Crystal record: IrCu3 (Pmm2)

This crystal was modelled from IrCo3 (Pmm2; itself made from Co by substitution) by replacing Co by Cu.

Quantum ESPRESSO relaxed the cell in PBEsol, with GBRV 1.5 ultrasoft PBEsol pseudopotentials, cutoffs of 45 Ry for the orbitals and 360 Ry for the density, and Gaussian smearing of 0.1 eV. A copy was also relaxed with the machine-learned potential MACE-MPA-0 and BLYP (VASP).

Computing times, on virtual CPUs of a shared server
Method | k-points | One run
PBEsol (Quantum ESPRESSO) | 14×9×8 | 73 s on 6 CPUs
BLYP (VASP) | 14×9×8 | not given
r2SCAN (Quantum ESPRESSO) | 14×9×8 | 5.8 min on 12 CPUs
MACE-MPA-0 | n/a | under 1 s on 1 CPU
One run is the wall time to compute the 4-atom cell from scratch, at fixed geometry with those k-points, plus any analysis of its bands, orbitals and charges, which differs between methods.

The density of states is a broadened average over interpolated bands, and can be 20% or more from the value at the Fermi level itself. The Fermi velocity is from interpolated bands, which at times puts it 10 to 20% too low.

The crystal is orthorhombic (Pmm2). Its primitive cell in extended XYZ format, in Å:
4
Lattice="2.649 0 0 0 4.2206 0 0 0 4.3525" pbc="T T T"
Cu 0 0 0.799
Cu 1.325 2.11 1.378
Cu 1.325 0 2.982
Ir 0 2.11 3.546

Property | Method and value
Formation energy (eV/atom) | PBEsol gives 0.113, MACE-MPA-0 gives 0.088, BLYP gives 0.071
Volume per atom (Å³) | PBEsol gives 12.17, MACE-MPA-0 gives 12.73, BLYP gives 13.61
Bulk modulus (GPa) | MACE-MPA-0 gives 176
Density of states at E_F (states/eV per atom) | PBEsol gives 0.70, BLYP gives 0.76
Shear modulus (GPa) | MACE-MPA-0 gives 55
Debye temperature from elasticity (K) | MACE-MPA-0 gives 302
Highest phonon at Γ (cm⁻¹) | MACE-MPA-0 gives 223
Mean Fermi velocity (10⁵ m/s) | PBEsol gives 3.8, BLYP gives 3.7

It has no band gap in PBEsol, and the states at the Fermi level are mainly Ir d and Cu d.

At 0 K, PBEsol in the program VASP finds no imaginary vibration at the zone centre. In PBEsol it is unstable against its elements.